Crystal record: Nd3Cr11B4 (Cmmm)

The starting structure is that of Lu3Co11B4 (P6/mmm), with Lu replaced by Nd, and Co replaced by Cr.

Method
VASP relaxed the atoms and the lattice in PBE, with PBE PAW potentials (B, Cr_pv, Nd_3), a 520 eV cutoff, Gaussian smearing of 0.1 eV and 6×6×3 k-points along the computed cell's own vectors. The spins are collinear and spin–orbit coupling is left out, so no moment has an orbital part. An atom's moment is the part within a sphere round it, so the atoms' moments needn't add up to the cell's. In a test, such moments on V to Ni lay typically 0.2 to 0.4 μB from measured ordered moments. In a test, a search of spin orders like the one below ended with antiparallel spins for three in four known antiferromagnets, and with parallel ones for seven in eight ferromagnets.

Computing times, on virtual CPUs of a shared Intel Xeon server
Method | k-points | Work | Runs | Total CPU time
PBE (VASP) | 6×6×3 | 1 cell of 18 atoms, relaxed | 13 | 11 h
A total includes any relaxation, mostly from another method's geometry, and further runs for band edges, spin states, other properties or references, whose cells and meshes can differ.

The 4f electrons of Nd are frozen in the core, as in Nd³⁺, so no computed moment includes theirs. By Hund's rules the free ion has 3.27 μB, from spin and orbit together, and a crystal's field can lower that. The PBE formation energy is against the pure elements, each relaxed by the same method, and has no fitted corrections. In a test on known compounds, such values lay typically 0.05 eV per atom from measured enthalpies, and over 0.18 in one case of ten.

Structure
The crystal is orthorhombic (Cmmm). Its 18-atom cell in extended XYZ format, in Å:
18
Lattice="5.2471 -0.0484 0 -2.6655 4.6168 0 0 0 10.1815" pbc="T T T"
B 2.581 1.49 6.699
B 0.001 3.078 6.699
B 0.001 3.078 3.482
B 2.581 1.49 3.482
Cr 2.605 1.504 0
Cr -0.023 3.065 0
Cr 1.291 2.284 5.091
Cr 2.624 -0.024 5.091
Cr -1.333 2.308 5.091
Cr 1.291 2.284 8.233
Cr 2.624 -0.024 8.233
Cr -1.333 2.308 8.211
Cr 1.291 2.284 1.948
Cr 2.624 -0.024 1.948
Cr -1.333 2.308 1.971
Nd 0 0 0
Nd 0 0 6.692
Nd 0 0 3.489

Spin moments in μB, without the 4f electrons of Nd, in the same order of atoms:
PBE: −0.03 −0.03 −0.03 −0.03 −0.18 −0.18 1.68 1.68 −1.72 0.13 0.13 0.47 0.13 0.13 0.47 0.00 0.02 0.02

Results
Property | Method and value
Net spin moment of the 18-atom cell, without the 4f electrons of Nd | PBE gives 2.88 μB
Formation energy | PBE gives 0.140 eV/atom
Volume | PBE gives 13.63 Å³ per atom

In PBE the state given has antiparallel spins that don't cancel, and no gap or one of under 0.1 eV. Its spins started with sizes of 3 μB on Cr. The crystal was first relaxed from a start with parallel spins, and two other patterns of signs were then tried at that geometry. The lower lay 10 meV per atom of Cr below the first state, so it was relaxed in its turn and is the one given. The first had antiparallel spins that don't cancel, with a net moment of 9.02 μB for this cell. An order that wasn't tried may lie lower. The relaxation kept the symmetry of the atoms and their starting spins. Any distortions of under 0.02 Å were then averaged out. The crystal started in the space group P6/mmm and ended in Cmmm. That change may belong to this one state at 0 K, and need not be seen in a sample.

As the formation energy is positive, the crystal is unstable against its elements in this method.